Y4LuSb5 (I4/m)

Y4LuSb5 was modelled from Y4ScSb5 (I4/m) by replacing Sc by Lu.

VASP relaxed the cell in r2SCAN, with PBE PAW potentials (Y_sv, Sb, Lu), a 500 eV cutoff, Gaussian smearing of 0.1 eV. A copy was also relaxed with PBEsol (VASP) and the machine-learned potential MACE-MPA-0.

Computing times, on virtual CPUs of a shared Intel Xeon server
Method | k-points | One run
r2SCAN (VASP) | 7×7×7 | not given
r2SCAN (GPAW) | 7×7×7 | 22 min on 8 CPUs
PBEsol (VASP) | 7×7×7 | not given
mBEEF (VASP) | 7×7×7 | not given
HSE06 (VASP) | 6×6×6 | not given
MACE-MPA-0 | n/a | under 1 s on 1 CPU
One run is the wall time to compute the 10-atom cell from scratch, at fixed geometry with those k-points, plus any analysis of its bands, orbitals and charges, which differs between methods. HSE06 (VASP) takes its exact exchange from every second k-point along each axis.

The density of states is a broadened average over interpolated bands, and can be 20% or more from the value at the Fermi level itself.

Formation energy (eV/atom): r2SCAN gives −1.370, PBEsol gives −1.160, MACE-MPA-0 gives −1.137
Volume per atom (Å³): r2SCAN gives 29.61, PBEsol gives 28.31, MACE-MPA-0 gives 29.70
Bulk modulus (GPa): MACE-MPA-0 gives 59
Density of states at E_F (states/eV per atom): r2SCAN gives 0.11, PBEsol gives 0.15

It has no band gap in r2SCAN, and the states at the Fermi level are mainly Y d and Sb p. It has none in HSE06 either.

At 0 K, MACE-MPA-0 finds no imaginary vibration in a supercell of 80 atoms.

The crystal is tetragonal (I4/m). Its primitive cell in extended XYZ format, in Å:
10
Lattice="-4.8914 4.8914 3.0936 4.8914 -4.8914 3.0936 4.8914 4.8914 -3.0936" pbc="T T T"
Lu 0 0 0
Y 3.926 1.953 0
Y 0.965 2.938 3.094
Y 1.953 5.857 0
Y 2.938 -0.965 3.094
Sb 0 0 3.094
Sb 6.879 0.971 0
Sb -1.987 3.921 3.094
Sb 0.971 2.904 0
Sb 3.921 1.987 3.094